Relaxed structures: InGa2AlSe6

One point defect at a time was put into InGa2AlSe6: Ga vacancy (site 1 of 2); Ga vacancy (site 2 of 2); Ga interstitial. The perfect cell has 30 atoms. Its lattice was held, and the atoms relaxed.

A neutral Ga vacancy (site 1 of 2) in InGa2AlSe6 (R3), 30-atom cell, relaxed in PBEsol (VASP):
29
Lattice="0 3.2853 -5.6903 0 6.5706 0 17.6851 0 0" pbc="T T T"
Se 7.344 5.584 -5.565
Se 4.429 7.942 -5.578
Se 13.114 5.432 -5.504
Se 16.248 7.527 -5.484
Se 4.429 4.339 -4.089
Se 13.114 8.621 -3.925
Se 16.248 4.628 -3.776
Ga 0.457 6.571 -3.794
Ga 5.647 6.571 -3.794
In 9.4 6.571 -3.794
Al 14.539 6.571 -3.794
Se 7.344 8.598 -3.762
Se 1.422 2.33 -3.685
Se 10.298 4.032 -3.617
Se 7.344 5.529 -2.053
Se 16.248 7.557 -2.12
Se 13.114 5.659 -1.952
In 3.343 3.285 -1.897
Al 8.562 3.285 -1.897
Ga 12.349 3.285 -1.897
Ga 17.227 3.285 -1.897
Se 1.422 5.311 -1.83
Se 10.298 1.422 -1.683
Se 4.429 7.431 -1.714
Se 10.298 4.402 -0.39
Se 1.422 2.215 -0.176
Al 2.644 0 0
Ga 6.29 0 0
In 14.789 0 0

A neutral Ga vacancy (site 2 of 2) in InGa2AlSe6 (R3), 30-atom cell, relaxed in PBEsol (VASP):
29
Lattice="0 3.2853 -5.6903 0 6.5706 0 17.6851 0 0" pbc="T T T"
Se 13.212 5.327 -5.631
Se 7.281 5.537 -5.611
Se 4.5 7.996 -5.638
Se 16.231 7.434 -5.494
Se 4.5 4.26 -4.106
Se 13.212 8.784 -3.952
Ga 0.428 6.571 -3.794
Ga 5.653 6.571 -3.794
In 9.094 6.571 -3.794
Al 14.418 6.571 -3.794
Se 7.281 8.661 -3.78
Se 1.442 2.315 -3.7
Se 16.231 4.667 -3.691
Se 10.295 4.145 -3.6
Se 16.231 7.611 -2.196
Se 7.281 5.514 -1.99
In 3.38 3.285 -1.897
Al 8.403 3.285 -1.897
Ga 12.134 3.285 -1.897
Ga 17.366 3.285 -1.897
Se 10.295 1.38 -1.79
Se 1.442 5.332 -1.835
Se 13.212 5.601 -1.798
Se 4.5 7.455 -1.637
Se 10.295 4.331 -0.301
Se 1.442 2.208 -0.155
Al 2.701 0 0
Ga 11.421 0 0
In 15.12 0 0

A neutral Ga interstitial in InGa2AlSe6 (R3), 30-atom cell, relaxed in PBEsol (VASP):
31
Lattice="0 3.2853 -5.6903 0 6.5706 0 17.6851 0 0" pbc="T T T"
Se 4.471 5.044 -4.165
In 14.769 3.08 -3.861
Se 1.477 3.171 -3.855
In 9.13 5.366 -3.936
Se 16.231 5.463 -3.857
Se 13.247 7.412 -3.889
Se 7.32 7.65 -3.873
Se 10.277 2.983 -3.835
Ga 4.82 7.353 -3.783
Ga 0.283 7.516 -3.826
Se 7.238 4.341 -2.234
Ga 11.833 2.045 -2.069
Se 16.298 1.937 -1.952
Al 8.606 2.269 -1.988
In 3.348 4.136 -2.01
Ga 0.043 4.304 -2.038
Se 13.263 4.382 -1.97
Se 1.576 6.331 -1.984
Al 14.769 6.459 -2.045
Se 10.172 6.713 -1.913
Se 4.464 1.78 -1.668
Se 10.324 3.228 -0.355
Se 13.324 0.973 -0.246
Se 1.486 3.224 -0.165
Ga 14.743 3.25 -0.199
Se 16.234 5.317 -0.227
Ga 11.556 5.44 -0.21
Ga 7.011 5.616 -0.239
Al 2.631 1.024 -0.091
Se 7.312 1.398 -0.109
Se 4.479 5.495 -0.003
